BaTaNO2 (Imma)

This crystal was derived from SrTaNO2 (Ima2) by replacing Sr by Ba.

How was it computed?
Structure relaxed by r2SCAN in the program VASP. Relaxed separately: the hybrid HSE06 (VASP) and PBEsol (VASP).

Computing times, on virtual CPUs of a shared Intel Xeon server
Method | k-points | One run
r2SCAN (VASP) | 6×6×6 | 3.8 min on 2 CPUs
PBEsol (VASP) | 6×6×6 | 3.2 min on 1 CPU
SCAN (VASP) | 6×6×6 | 5.3 min on 2 CPUs
HSE06 (VASP) | 2×2×2 | 7.7 min on 2 CPUs
One run is the wall time to compute the 10-atom cell from scratch, at fixed geometry with those k-points, plus any analysis of its bands, orbitals and charges, which differs between methods. Semilocal runs correct the energies, forces and stresses of HSE06 (VASP) for a coarse k-mesh, and a single run's time leaves them out.

A machine-learned potential finds that this structure, once disturbed, distorts and gains at least 9 meV per atom. Optical values are for the mean permittivity over polarisations, from direct transitions, broadened by 0.1 eV or more, and lack excitons, local fields and phonons. They have a k-mesh of their own (10×10×10), which can leave them a few per cent off. For HSE06 they come from its own bands, often on a coarser mesh. The onset of absorption is not the band gap. In tests on known crystals, it was typically 23% too low in PBEsol and 8% too low in r2SCAN, but 9% too high with the hybrid HSE06. In tests on transparent crystals, the index at 589 nm was typically 11% too high in PBEsol and 6% too high in r2SCAN, and 3 or 4% off with the hybrid HSE06. The HSE06 k-mesh is coarse, which can put its gap about 0.1 eV off.

Where are the atoms?
The crystal is orthorhombic (Imma). Its primitive cell in fractional coordinates:
a, b, c = 5.805, 5.805, 5.805 Å; α, β, γ = 119.86°, 119.56°, 90.51°
N 0.2592 0.2592 0
N 0.2592 0.7592 0.5
O 0.7592 0.7592 0
O 0.7592 0.2592 0.5
O 0.7592 0.7592 0.5
O 0.2592 0.2592 0.5
Ba 0.2592 0.7592 0
Ba 0.7592 0.2592 0
Ta 0.4912 0.5092 0.482
Ta 0.0272 0.0092 0.518

What is known of its stability?
At 0 K, the machine-learned potential MACE-MPA-0 finds it unstable, with imaginary vibration at the zone centre (down to 140i cm⁻¹).

What does the calculation predict?
Property | r2SCAN | HSE06 | PBEsol
Band gap (eV) | 0.81 | 1.35 | 0.40
Formation energy (eV/atom) | −2.680 | −2.502 | −2.515
Volume per atom (Å³) | 13.89 | 13.73 | 13.69
Onset of strong absorption (10 per μm), in eV | 2.25 | 2.83 | 1.85
Reflectance at 589 nm (%) | 23.9 | 19.4 | 26.1
Refractive index at 589 nm | 2.85 | 2.55 | 2.96

In r2SCAN the gap is direct; the valence edge is mainly N p; the conduction edge is mainly Ta d.

What has been measured?
The measured band gap is 1.8 eV (Kim et al., 2004; the middle of 7 reports; on samples of about this composition whose sites are disordered), while HSE06 gives 1.35 eV.